Relaxed structures: Ge2Si3

Films of Ge2Si3 with (100) faces were cut to different thicknesses. Hydrogen caps every broken bond. Indices refer to the conventional cell of the ordered crystal (C2/m). On the cubic axes of the simpler crystal in which Si and Ge aren't told apart, (100) is of the type {211}. The in-plane lattice was held at the bulk's, and all atoms relaxed.

Ge2Si3 (C2/m), relaxed in PBE (GPAW):
{"group": "C2/m", "cell": {"a": 13.094, "b": 3.947, "c": 9.668, "beta": 119.51}, "sites": [["Ge", "4i", 0.0015, 0, 0.3729], ["Ge", "4i", 0.1051, 0.5, 0.7846], ["Si", "4i", 0.1001, 0.5, 0.0327], ["Si", "4i", 0.1967, 0, 0.1769], ["Si", "4i", 0.2031, 0, 0.4267]]}

The (100) surface of Ge2Si3 (C2/m), 5.7 Å film, hydrogen-capped, relaxed in PBE (GPAW):
18
Lattice="9.668 0 0 0 3.9473 0 0 0 20.2118" pbc="T T F"
H 3.096 1.974 6.492
H 6.537 0.809 7.076
H 6.537 3.138 7.076
H 9.612 0 7.488
Si 6.005 1.974 7.828
Si 3.652 1.974 7.893
Ge 0.475 0 8.961
Si 2.884 0 8.975
Ge 6.828 1.974 10.087
Ge 9.289 1.974 10.125
Si 3.566 0 11.237
Ge 5.974 0 11.251
Si 2.798 1.974 12.318
Si 0.445 1.974 12.384
H 6.506 0 12.724
H 9.58 0.809 13.135
H 9.58 3.138 13.135
H 3.353 1.974 13.72

The (100) surface of Ge2Si3 (C2/m), 11.4 Å film, hydrogen-capped, relaxed in PBE (GPAW):
28
Lattice="9.668 0 0 0 3.9473 0 0 0 25.91" pbc="T T F"
H 3.083 1.974 6.499
H 6.536 0.808 7.076
H 6.536 3.139 7.076
H 9.623 0 7.486
Si 5.999 1.974 7.824
Si 3.648 1.974 7.898
Ge 0.478 0 8.965
Si 2.888 0 8.986
Ge 6.816 1.974 10.09
Ge 9.285 1.974 10.127
Si 3.56 0 11.257
Ge 5.989 0 11.306
Si 0.404 1.974 12.416
Si 2.78 1.974 12.35
Si 9.27 0 13.494
Si 6.894 0 13.56
Ge 3.685 1.974 14.604
Si 6.114 1.974 14.654
Ge 0.389 0 15.783
Ge 2.857 0 15.82
Si 6.786 1.974 16.924
Ge 9.196 1.974 16.945
Si 6.026 0 18.012
Si 3.675 0 18.086
H 0.051 1.974 18.424
H 3.137 1.165 18.834
H 3.137 2.782 18.834
H 6.591 0 19.411

The (100) surface of Ge2Si3 (C2/m), 17.1 Å film, hydrogen-capped, relaxed in PBE (GPAW):
38
Lattice="9.668 0 0 0 3.9473 0 0 0 31.6082" pbc="T T F"
H 3.085 1.974 6.499
H 6.537 0.808 7.08
H 6.537 3.139 7.08
H 9.623 0 7.485
Si 5.999 1.974 7.827
Si 3.648 1.974 7.898
Ge 0.477 0 8.964
Si 2.887 0 8.986
Ge 6.816 1.974 10.094
Ge 9.285 1.974 10.128
Si 3.558 0 11.257
Ge 5.987 0 11.309
Si 0.405 1.974 12.417
Si 2.781 1.974 12.352
Si 9.265 0 13.49
Si 6.892 0 13.564
Ge 3.687 1.974 14.609
Si 6.119 1.974 14.663
Ge 0.377 0 15.786
Ge 2.853 0 15.822
Si 6.78 1.974 16.945
Ge 9.211 1.974 16.999
Si 6.006 0 18.044
Si 3.633 0 18.118
Si 2.825 1.974 19.191
Si 0.45 1.974 19.257
Ge 6.911 0 20.299
Si 9.34 0 20.352
Ge 3.614 1.974 21.481
Ge 6.082 1.974 21.514
Si 0.343 0 22.622
Ge 2.753 0 22.644
Si 9.25 1.974 23.71
Si 6.899 1.974 23.782
H 3.276 0 24.123
H 6.361 0.808 24.528
H 6.361 3.139 24.528
H 0.145 1.974 25.11
